Relaxed structures: W3Mo5

In W3Mo5, every W atom was replaced by Ti, Nb or Ru. Each began in the structure of W3Mo5, and the atoms and the lattice relaxed within its symmetry.

Ti3Mo5 (C2/m), held on the lattice of W3Mo5, relaxed in PBEsol (Quantum ESPRESSO):
{"group": "C2/m", "cell": {"a": 10.421, "b": 8.87, "c": 2.713, "beta": 99.92}, "sites": [["Mo", "2b", 0, 0.5, 0], ["Mo", "8j", 0.1254, 0.2493, 0.7554], ["Ti", "2a", 0, 0, 0], ["Ti", "4i", 0.2437, 0.5, 0.4871]]}
